Relaxed structures: Ge4ScBi3Te10

Biaxial strain was applied to Ge4ScBi3Te10 in the (001) plane. Positive strain is tensile. Indices refer to the conventional cell of the ordered crystal (Pm). The atoms and the rest of the lattice relaxed, so that the only stress is the imposed one.

Ge4ScBi3Te10 (Pm), -0.75% biaxial strain in the (001) plane, relaxed in r2SCAN (VASP):
{"group": "Pm", "cell": {"a": 9.612, "b": 5.981, "c": 10.126, "beta": 92.59}, "sites": [["Bi", "1a", 0.8993, 0, 0.6723], ["Bi", "1b", 0.399, 0.5, 0.1729], ["Bi", "1b", 0.6033, 0.5, 0.8081], ["Ge", "1a", 0.5078, 0, 0.4765], ["Ge", "1a", 0.7191, 0, 0.081], ["Ge", "1b", 0.0201, 0.5, 0.9921], ["Ge", "1b", 0.2191, 0.5, 0.5621], ["Sc", "1a", 0.0813, 0, 0.3184], ["Te", "1a", 0.2001, 0, 0.5879], ["Te", "1a", 0.3773, 0, 0.2276], ["Te", "1a", 0.5974, 0, 0.8197], ["Te", "1a", 0.7892, 0, 0.3968], ["Te", "1a", 0.9978, 0, 0.0279], ["Te", "1b", 0.0956, 0.5, 0.3103], ["Te", "1b", 0.284, 0.5, 0.9025], ["Te", "1b", 0.4984, 0.5, 0.5067], ["Te", "1b", 0.7037, 0.5, 0.1085], ["Te", "1b", 0.9075, 0.5, 0.7286]]}

Ge4ScBi3Te10 (Pm), -0.75% biaxial strain in the (001) plane, relaxed in PBEsol (GPAW):
{"group": "Pm", "cell": {"a": 9.456, "b": 5.896, "c": 9.785, "beta": 91.77}, "sites": [["Bi", "1a", 0.898, 0, 0.6798], ["Bi", "1b", 0.3957, 0.5, 0.1722], ["Bi", "1b", 0.6025, 0.5, 0.8096], ["Ge", "1a", 0.5063, 0, 0.4822], ["Ge", "1a", 0.7175, 0, 0.0883], ["Ge", "1b", 0.0142, 0.5, 0.9968], ["Ge", "1b", 0.2193, 0.5, 0.5708], ["Sc", "1a", 0.0824, 0, 0.3199], ["Te", "1a", 0.0012, 0, 0.0233], ["Te", "1a", 0.206, 0, 0.593], ["Te", "1a", 0.3802, 0, 0.2212], ["Te", "1a", 0.5883, 0, 0.8161], ["Te", "1a", 0.79, 0, 0.391], ["Te", "1b", 0.093, 0.5, 0.3075], ["Te", "1b", 0.2819, 0.5, 0.891], ["Te", "1b", 0.5023, 0.5, 0.5018], ["Te", "1b", 0.7099, 0.5, 0.1143], ["Te", "1b", 0.9114, 0.5, 0.7211]]}

Ge4ScBi3Te10 (Pm), +0.75% biaxial strain in the (001) plane, relaxed in r2SCAN (VASP):
{"group": "Pm", "cell": {"a": 9.757, "b": 6.072, "c": 10.046, "beta": 92.2}, "sites": [["Bi", "1a", 0.9003, 0, 0.6741], ["Bi", "1b", 0.3973, 0.5, 0.1739], ["Bi", "1b", 0.6067, 0.5, 0.8095], ["Ge", "1a", 0.5084, 0, 0.475], ["Ge", "1a", 0.7203, 0, 0.0821], ["Ge", "1b", 0.0231, 0.5, 0.992], ["Ge", "1b", 0.2208, 0.5, 0.5633], ["Sc", "1a", 0.0812, 0, 0.3181], ["Te", "1a", 0.198, 0, 0.5879], ["Te", "1a", 0.3759, 0, 0.2257], ["Te", "1a", 0.6006, 0, 0.8189], ["Te", "1a", 0.7902, 0, 0.3976], ["Te", "1a", 0.9956, 0, 0.0277], ["Te", "1b", 0.0968, 0.5, 0.3104], ["Te", "1b", 0.2833, 0.5, 0.9013], ["Te", "1b", 0.4956, 0.5, 0.5057], ["Te", "1b", 0.7002, 0.5, 0.1095], ["Te", "1b", 0.9056, 0.5, 0.7274]]}

Ge4ScBi3Te10 (Pm), +0.75% biaxial strain in the (001) plane, relaxed in PBEsol (GPAW):
{"group": "Pm", "cell": {"a": 9.599, "b": 5.985, "c": 9.712, "beta": 91.2}, "sites": [["Bi", "1a", 0.8997, 0, 0.6814], ["Bi", "1b", 0.3954, 0.5, 0.1738], ["Bi", "1b", 0.6047, 0.5, 0.8103], ["Ge", "1a", 0.5062, 0, 0.4809], ["Ge", "1a", 0.7187, 0, 0.089], ["Ge", "1b", 0.0167, 0.5, 0.9962], ["Ge", "1b", 0.22, 0.5, 0.5727], ["Sc", "1a", 0.0818, 0, 0.3193], ["Te", "1a", 0.2041, 0, 0.5923], ["Te", "1a", 0.3786, 0, 0.2193], ["Te", "1a", 0.5919, 0, 0.8154], ["Te", "1a", 0.7909, 0, 0.392], ["Te", "1a", 0.9991, 0, 0.023], ["Te", "1b", 0.0945, 0.5, 0.308], ["Te", "1b", 0.2821, 0.5, 0.8909], ["Te", "1b", 0.4986, 0.5, 0.5015], ["Te", "1b", 0.7076, 0.5, 0.1144], ["Te", "1b", 0.9095, 0.5, 0.7197]]}

Ge4ScBi3Te10 (Pm), +1.5% biaxial strain in the (001) plane, relaxed in r2SCAN (VASP):
{"group": "Pm", "cell": {"a": 9.829, "b": 6.117, "c": 10.009, "beta": 92.02}, "sites": [["Bi", "1a", 0.9008, 0, 0.6748], ["Bi", "1b", 0.3964, 0.5, 0.1742], ["Bi", "1b", 0.6089, 0.5, 0.8099], ["Ge", "1a", 0.5086, 0, 0.4743], ["Ge", "1a", 0.721, 0, 0.0827], ["Ge", "1b", 0.0244, 0.5, 0.9923], ["Ge", "1b", 0.2216, 0.5, 0.5639], ["Sc", "1a", 0.0812, 0, 0.318], ["Te", "1a", 0.1969, 0, 0.5878], ["Te", "1a", 0.3751, 0, 0.2249], ["Te", "1a", 0.6023, 0, 0.8186], ["Te", "1a", 0.7907, 0, 0.3979], ["Te", "1a", 0.9945, 0, 0.0277], ["Te", "1b", 0.0975, 0.5, 0.3103], ["Te", "1b", 0.2825, 0.5, 0.9007], ["Te", "1b", 0.4941, 0.5, 0.5053], ["Te", "1b", 0.6984, 0.5, 0.1099], ["Te", "1b", 0.905, 0.5, 0.7269]]}

Ge4ScBi3Te10 (Pm), +1.5% biaxial strain in the (001) plane, relaxed in PBEsol (GPAW):
{"group": "Pm", "cell": {"a": 9.671, "b": 6.03, "c": 9.683, "beta": 90.98}, "sites": [["Bi", "1a", 0.9003, 0, 0.6817], ["Bi", "1b", 0.3954, 0.5, 0.1744], ["Bi", "1b", 0.6064, 0.5, 0.8106], ["Ge", "1a", 0.5057, 0, 0.4804], ["Ge", "1a", 0.7193, 0, 0.0893], ["Ge", "1b", 0.0186, 0.5, 0.9962], ["Ge", "1b", 0.2204, 0.5, 0.5733], ["Sc", "1a", 0.0812, 0, 0.3191], ["Te", "1a", 0.2031, 0, 0.592], ["Te", "1a", 0.3774, 0, 0.2187], ["Te", "1a", 0.5939, 0, 0.8148], ["Te", "1a", 0.791, 0, 0.3924], ["Te", "1a", 0.998, 0, 0.023], ["Te", "1b", 0.0951, 0.5, 0.3081], ["Te", "1b", 0.2822, 0.5, 0.8907], ["Te", "1b", 0.4969, 0.5, 0.5014], ["Te", "1b", 0.7062, 0.5, 0.1145], ["Te", "1b", 0.9088, 0.5, 0.7195]]}

Ge4ScBi3Te10 (Pm), +1.5% biaxial strain in the (001) plane, other dimensions held, relaxed in r2SCAN (VASP):
{"group": "Pm", "cell": {"a": 9.829, "b": 6.117, "c": 10.086, "beta": 92.4}, "sites": [["Bi", "1a", 0.9013, 0, 0.6735], ["Bi", "1b", 0.397, 0.5, 0.1741], ["Bi", "1b", 0.6086, 0.5, 0.8095], ["Ge", "1a", 0.5094, 0, 0.4742], ["Ge", "1a", 0.7207, 0, 0.0813], ["Ge", "1b", 0.0245, 0.5, 0.9924], ["Ge", "1b", 0.2213, 0.5, 0.5622], ["Sc", "1a", 0.0811, 0, 0.3178], ["Te", "1a", 0.1964, 0, 0.5867], ["Te", "1a", 0.3748, 0, 0.2266], ["Te", "1a", 0.6035, 0, 0.8184], ["Te", "1a", 0.7906, 0, 0.3985], ["Te", "1a", 0.9941, 0, 0.0289], ["Te", "1b", 0.0981, 0.5, 0.3098], ["Te", "1b", 0.2822, 0.5, 0.9026], ["Te", "1b", 0.4939, 0.5, 0.5061], ["Te", "1b", 0.6979, 0.5, 0.1087], ["Te", "1b", 0.9045, 0.5, 0.7286]]}

Ge4ScBi3Te10 (Pm), +1.5% biaxial strain in the (001) plane, other dimensions held, relaxed in PBEsol (GPAW):
{"group": "Pm", "cell": {"a": 9.671, "b": 6.03, "c": 9.748, "beta": 91.51}, "sites": [["Bi", "1a", 0.9008, 0, 0.6804], ["Bi", "1b", 0.3962, 0.5, 0.1742], ["Bi", "1b", 0.6062, 0.5, 0.8104], ["Ge", "1a", 0.5062, 0, 0.4801], ["Ge", "1a", 0.7193, 0, 0.0884], ["Ge", "1b", 0.0194, 0.5, 0.9959], ["Ge", "1b", 0.2202, 0.5, 0.5719], ["Sc", "1a", 0.0808, 0, 0.3191], ["Te", "1a", 0.2028, 0, 0.5913], ["Te", "1a", 0.3764, 0, 0.2203], ["Te", "1a", 0.5955, 0, 0.8146], ["Te", "1a", 0.7905, 0, 0.3926], ["Te", "1a", 0.9973, 0, 0.0239], ["Te", "1b", 0.0959, 0.5, 0.3076], ["Te", "1b", 0.2821, 0.5, 0.8919], ["Te", "1b", 0.4963, 0.5, 0.5024], ["Te", "1b", 0.7059, 0.5, 0.1139], ["Te", "1b", 0.9083, 0.5, 0.721]]}
